Relaxed structures: AlGaB4

In AlGaB4, every Al atom was replaced by Mg, In or Hf. Each began in the structure of AlGaB4, and the atoms and the lattice relaxed within its symmetry.

AlGaB4 (Immm), relaxed in PBEsol (GPAW):
{"group": "Immm", "cell": {"a": 3.031, "b": 5.251, "c": 6.75}, "sites": [["Al", "2c", 0, 0, 0.5], ["B", "8l", 0, 0.3332, 0.2463], ["Ga", "2a", 0, 0, 0]]}

AlGaB4 (Immm), relaxed in AM05 (VASP):
{"group": "Immm", "cell": {"a": 3.026, "b": 5.238, "c": 6.699}, "sites": [["Al", "2c", 0, 0, 0.5], ["B", "8l", 0, 0.3332, 0.2466], ["Ga", "2a", 0, 0, 0]]}

MgGaB4 (Immm), relaxed in PBEsol (GPAW):
{"group": "Immm", "cell": {"a": 3.072, "b": 5.27, "c": 6.909}, "sites": [["B", "8l", 0, 0.3316, 0.2455], ["Ga", "2a", 0, 0, 0], ["Mg", "2c", 0, 0, 0.5]]}

InGaB4 (Immm), unstable to distortion according to a learned potential, relaxed in PBEsol (GPAW):
{"group": "Immm", "cell": {"a": 3.104, "b": 5.383, "c": 7.48}, "sites": [["B", "8l", 0, 0.3337, 0.2529], ["Ga", "2a", 0, 0, 0], ["In", "2c", 0, 0, 0.5]]}

HfGaB4 (Immm), relaxed in PBEsol (GPAW):
{"group": "Immm", "cell": {"a": 3.083, "b": 5.159, "c": 7.325}, "sites": [["B", "8l", 0, 0.3313, 0.2449], ["Ga", "2a", 0, 0, 0], ["Hf", "2c", 0, 0, 0.5]]}

HfGaB4 (Immm), relaxed in AM05 (VASP):
{"group": "Immm", "cell": {"a": 3.08, "b": 5.148, "c": 7.272}, "sites": [["B", "8l", 0, 0.3311, 0.2447], ["Ga", "2a", 0, 0, 0], ["Hf", "2c", 0, 0, 0.5]]}

HfGaB4 (Immm), held on the lattice of AlGaB4, relaxed in r2SCAN (VASP):
{"group": "Immm", "cell": {"a": 3.026, "b": 5.243, "c": 6.75}, "sites": [["B", "8l", 0, 0.3322, 0.2483], ["Ga", "2a", 0, 0, 0], ["Hf", "2c", 0, 0, 0.5]]}

HfGaB4 (Immm), held on the lattice of AlGaB4, relaxed in PBEsol (GPAW):
{"group": "Immm", "cell": {"a": 3.03, "b": 5.25, "c": 6.748}, "sites": [["B", "8l", 0, 0.3323, 0.2479], ["Ga", "2a", 0, 0, 0], ["Hf", "2c", 0, 0, 0.5]]}
